Relaxed structures: SbN2F5

In SbN2F5, every Sb atom was replaced by P, As or Bi. Each began in the structure of SbN2F5, and the atoms and the lattice relaxed within its symmetry.

SbN2F5 (Immm), relaxed in rev-vdW-DF2 (VASP) (doubtful: two programs disagree under rev-vdW-DF2):
{"group": "Immm", "cell": {"a": 4.097, "b": 7.52, "c": 8.772}, "sites": [["F", "2b", 0, 0.5, 0.5], ["F", "8l", 0, 0.176, 0.1525], ["N", "4h", 0, 0.0738, 0.5], ["Sb", "2a", 0, 0, 0]]}

SbN2F5 (Immm), relaxed in r2SCAN+D3(BJ) (VASP) (doubtful: two programs disagree under rev-vdW-DF2):
{"group": "Immm", "cell": {"a": 4.039, "b": 7.37, "c": 8.627}, "sites": [["F", "2b", 0, 0.5, 0.5], ["F", "8l", 0, 0.1772, 0.1532], ["N", "4h", 0, 0.075, 0.5], ["Sb", "2a", 0, 0, 0]]}

PN2F5 (Immm), unstable to distortion according to a learned potential, relaxed in HSE06+D3 (VASP) (doubtful: two programs disagree under rev-vdW-DF2):
{"group": "Immm", "cell": {"a": 3.558, "b": 8.04, "c": 8.337}, "sites": [["F", "2b", 0, 0.5, 0.5], ["F", "8l", 0, 0.137, 0.1324], ["N", "4h", 0, 0.0685, 0.5], ["P", "2a", 0, 0, 0]]}

PN2F5 (Immm), unstable to distortion according to a learned potential, relaxed in rev-vdW-DF2 (VASP) (doubtful: two programs disagree under rev-vdW-DF2):
{"group": "Immm", "cell": {"a": 3.621, "b": 7.807, "c": 8.21}, "sites": [["F", "2b", 0, 0.5, 0.5], ["F", "8l", 0, 0.1431, 0.1365], ["N", "4h", 0, 0.0711, 0.5], ["P", "2a", 0, 0, 0]]}

PN2F5 (Immm), unstable to distortion according to a learned potential, relaxed in r2SCAN+D3(BJ) (VASP) (doubtful: two programs disagree under rev-vdW-DF2):
{"group": "Immm", "cell": {"a": 3.574, "b": 7.688, "c": 8.108}, "sites": [["F", "2b", 0, 0.5, 0.5], ["F", "8l", 0, 0.1437, 0.1367], ["N", "4h", 0, 0.072, 0.5], ["P", "2a", 0, 0, 0]]}

AsN2F5 (Immm), unstable to distortion according to a learned potential, relaxed in HSE06+D3 (VASP) (doubtful: two programs disagree under rev-vdW-DF2):
{"group": "Immm", "cell": {"a": 3.771, "b": 8.001, "c": 8.551}, "sites": [["As", "2a", 0, 0, 0], ["F", "2b", 0, 0.5, 0.5], ["F", "8l", 0, 0.1496, 0.1406], ["N", "4h", 0, 0.0689, 0.5]]}

AsN2F5 (Immm), unstable to distortion according to a learned potential, relaxed in rev-vdW-DF2 (VASP) (doubtful: two programs disagree under rev-vdW-DF2):
{"group": "Immm", "cell": {"a": 3.843, "b": 7.738, "c": 8.438}, "sites": [["As", "2a", 0, 0, 0], ["F", "2b", 0, 0.5, 0.5], ["F", "8l", 0, 0.1574, 0.1453], ["N", "4h", 0, 0.0718, 0.5]]}

AsN2F5 (Immm), unstable to distortion according to a learned potential, relaxed in r2SCAN+D3(BJ) (VASP) (doubtful: two programs disagree under rev-vdW-DF2):
{"group": "Immm", "cell": {"a": 3.778, "b": 7.616, "c": 8.316}, "sites": [["As", "2a", 0, 0, 0], ["F", "2b", 0, 0.5, 0.5], ["F", "8l", 0, 0.1575, 0.1452], ["N", "4h", 0, 0.0726, 0.5]]}

BiN2F5 (Immm), held on the lattice of SbN2F5, relaxed in HSE06+D3 (VASP) (doubtful: two programs disagree under rev-vdW-DF2):
{"group": "Immm", "cell": {"a": 4.05, "b": 7.789, "c": 8.887}, "sites": [["Bi", "2a", 0, 0, 0], ["F", "2b", 0, 0.5, 0.5], ["F", "8l", 0, 0.1766, 0.1565], ["N", "4h", 0, 0.0707, 0.5]]}

BiN2F5 (Immm), held on the lattice of SbN2F5, relaxed in rev-vdW-DF2 (VASP) (doubtful: two programs disagree under rev-vdW-DF2):
{"group": "Immm", "cell": {"a": 4.097, "b": 7.52, "c": 8.772}, "sites": [["Bi", "2a", 0, 0, 0], ["F", "2b", 0, 0.5, 0.5], ["F", "8l", 0, 0.1862, 0.1617], ["N", "4h", 0, 0.0738, 0.5]]}

BiN2F5 (Immm), held on the lattice of SbN2F5, relaxed in r2SCAN+D3(BJ) (VASP) (doubtful: two programs disagree under rev-vdW-DF2):
{"group": "Immm", "cell": {"a": 4.039, "b": 7.374, "c": 8.627}, "sites": [["Bi", "2a", 0, 0, 0], ["F", "2b", 0, 0.5, 0.5], ["F", "8l", 0, 0.1877, 0.1626], ["N", "4h", 0, 0.075, 0.5]]}
